Relaxed structures: Cr2TiW2N5

Biaxial strain was applied to Cr2TiW2N5 in the (0001) plane. Positive strain is tensile. The atoms and the rest of the lattice relaxed, so that the only stress is the imposed one.

Cr2TiW2N5 (P3m1), spin-polarized, relaxed in PBEsol (Quantum ESPRESSO):
{"group": "P3m1", "cell": {"a": 2.797, "c": 13.495}, "sites": [["Cr", "1a", 0, 0, 0.0987], ["Cr", "1a", 0, 0, 0.6987], ["N", "1c", "2/3", "1/3", 0.0012], ["N", "1c", "2/3", "1/3", 0.1953], ["N", "1c", "2/3", "1/3", 0.399], ["N", "1c", "2/3", "1/3", 0.6083], ["N", "1c", "2/3", "1/3", 0.7963], ["Ti", "1a", 0, 0, 0.5059], ["W", "1a", 0, 0, 0.2976], ["W", "1a", 0, 0, 0.8988]]}

Cr2TiW2N5 (P3m1), +1% biaxial strain in the (0001) plane, spin-polarized, relaxed in PBEsol (Quantum ESPRESSO):
{"group": "P3m1", "cell": {"a": 2.825, "c": 13.449}, "sites": [["Cr", "1a", 0, 0, 0.0982], ["Cr", "1a", 0, 0, 0.6987], ["N", "1c", "2/3", "1/3", 0], ["N", "1c", "2/3", "1/3", 0.1968], ["N", "1c", "2/3", "1/3", 0.3991], ["N", "1c", "2/3", "1/3", 0.6081], ["N", "1c", "2/3", "1/3", 0.7963], ["Ti", "1a", 0, 0, 0.5063], ["W", "1a", 0, 0, 0.298], ["W", "1a", 0, 0, 0.8985]]}

Cr2TiW2N5 (P3m1), +2% biaxial strain in the (0001) plane, spin-polarized, relaxed in PBEsol (Quantum ESPRESSO):
{"group": "P3m1", "cell": {"a": 2.853, "c": 13.4}, "sites": [["Cr", "1a", 0, 0, 0.0982], ["Cr", "1a", 0, 0, 0.6987], ["N", "1c", "2/3", "1/3", 0.1973], ["N", "1c", "2/3", "1/3", 0.3989], ["N", "1c", "2/3", "1/3", 0.6078], ["N", "1c", "2/3", "1/3", 0.7966], ["N", "1c", "2/3", "1/3", 0.9995], ["Ti", "1a", 0, 0, 0.5065], ["W", "1a", 0, 0, 0.2981], ["W", "1a", 0, 0, 0.8985]]}

Cr2TiW2N5 (P3m1), +2% biaxial strain in the (0001) plane, other dimensions held, spin-polarized, relaxed in PBEsol (Quantum ESPRESSO):
{"group": "P3m1", "cell": {"a": 2.853, "c": 13.496}, "sites": [["Cr", "1a", 0, 0, 0.0982], ["Cr", "1a", 0, 0, 0.6986], ["N", "1c", "2/3", "1/3", 0.1977], ["N", "1c", "2/3", "1/3", 0.3987], ["N", "1c", "2/3", "1/3", 0.6081], ["N", "1c", "2/3", "1/3", 0.7968], ["N", "1c", "2/3", "1/3", 0.9988], ["Ti", "1a", 0, 0, 0.5065], ["W", "1a", 0, 0, 0.2982], ["W", "1a", 0, 0, 0.8984]]}
